Relaxed structures: FeCo9

The amount of Ni in FeCo9 was varied, by putting it in place of one Co atom (site 5 of 5) in cells of 30 and 10 atoms. In each cell the atoms and the lattice relaxed.

FeCo9 (P-6m2), spin-polarized, relaxed in r2SCAN:
{"group": "P-6m2", "cell": {"a": 2.475, "c": 20.393}, "sites": [["Co", "1c", "1/3", "2/3", 0], ["Co", "2g", 0, 0, 0.0992], ["Co", "2g", 0, 0, 0.2979], ["Co", "2h", "1/3", "2/3", 0.1966], ["Co", "2h", "1/3", "2/3", 0.3947], ["Fe", "1b", 0, 0, 0.5]]}

FeCo9 (P-6m2), spin-polarized, relaxed in HSE06:
{"group": "P-6m2", "cell": {"a": 2.504, "c": 21.423}, "sites": [["Co", "1c", "1/3", "2/3", 0], ["Co", "2g", 0, 0, 0.1018], ["Co", "2g", 0, 0, 0.2994], ["Co", "2h", "1/3", "2/3", 0.1975], ["Co", "2h", "1/3", "2/3", 0.3965], ["Fe", "1b", 0, 0, 0.5]]}

Ni substituting for Co (site 5 of 5) in FeCo9 (P-6m2), 3.7% Ni, spin-polarized, relaxed in r2SCAN:
{"group": "P31m", "cell": {"a": 4.289, "c": 20.307}, "sites": [["Co", "1a", 0, 0, 0.0026], ["Co", "1a", 0, 0, 0.195], ["Co", "1a", 0, 0, 0.6042], ["Co", "1a", 0, 0, 0.8029], ["Co", "2b", "1/3", "2/3", 0.0003], ["Co", "2b", "1/3", "2/3", 0.1999], ["Co", "2b", "1/3", "2/3", 0.3939], ["Co", "2b", "1/3", "2/3", 0.6046], ["Co", "2b", "1/3", "2/3", 0.8036], ["Co", "3c", 0, 0.6638, 0.0991], ["Co", "3c", 0, 0.6668, 0.7014], ["Co", "3c", 0, 0.6676, 0.9004], ["Co", "3c", 0, 0.6713, 0.2976], ["Fe", "3c", 0, 0.6642, 0.499], ["Ni", "1a", 0, 0, 0.3983]]}

Ni substituting for Co (site 5 of 5) in FeCo9 (P-6m2), 3.7% Ni, spin-polarized, relaxed in PBEsol:
{"group": "P31m", "cell": {"a": 4.256, "c": 19.965}, "sites": [["Co", "1a", 0, 0, 0.0001], ["Co", "1a", 0, 0, 0.198], ["Co", "1a", 0, 0, 0.6026], ["Co", "1a", 0, 0, 0.8014], ["Co", "2b", "1/3", "2/3", 0.0001], ["Co", "2b", "1/3", "2/3", 0.1995], ["Co", "2b", "1/3", "2/3", 0.3971], ["Co", "2b", "1/3", "2/3", 0.6029], ["Co", "2b", "1/3", "2/3", 0.8013], ["Co", "3c", 0, 0.6664, 0.0993], ["Co", "3c", 0, 0.6667, 0.9006], ["Co", "3c", 0, 0.6668, 0.7017], ["Co", "3c", 0, 0.6675, 0.2981], ["Fe", "3c", 0, 0.6659, 0.4995], ["Ni", "1a", 0, 0, 0.3982]]}

Ni substituting for Co (site 5 of 5) in FeCo9 (P-6m2), 11.1% Ni, spin-polarized, relaxed in r2SCAN:
10
Lattice="2.4776 0 0 -1.2388 2.1456 0 0 0 20.3102" pbc="T T T"
Co 0 1.43 0.037
Co 0 0 1.999
Co 0 1.43 4.071
Co 0 0 6.027
Ni 0 1.43 8.059
Fe 0 0 10.123
Co 0 1.43 12.266
Co 0 0 14.232
Co 0 1.43 16.311
Co 0 0 18.271

Ni substituting for Co (site 5 of 5) in FeCo9 (P-6m2), 11.1% Ni, spin-polarized, relaxed in PBEsol:
10
Lattice="2.4549 0 0 -1.2275 2.126 0 0 0 19.9748" pbc="T T T"
Co 0 1.417 0
Co 0 0 1.979
Co 0 1.417 3.976
Co 0 0 5.94
Ni 0 1.417 7.952
Fe 0 0 9.981
Co 0 1.417 12.045
Co 0 0 14.018
Co 0 1.417 16.007
Co 0 0 17.99

Ni substituting for Co (site 5 of 5) in FeCo9 (P-6m2), 11.1% Ni, spin-polarized, relaxed in HSE06:
10
Lattice="2.6063 0 0 -1.3032 2.2572 0 0 0 20.3738" pbc="T T T"
Co 0 1.505 0.047
Co 0 0 2
Co 0 1.505 4.106
Co 0 0 6.057
Ni 0 1.505 8.097
Fe 0 0 10.153
Co 0 1.505 12.296
Co 0 0 14.252
Co 0 1.505 16.361
Co 0 0 18.313
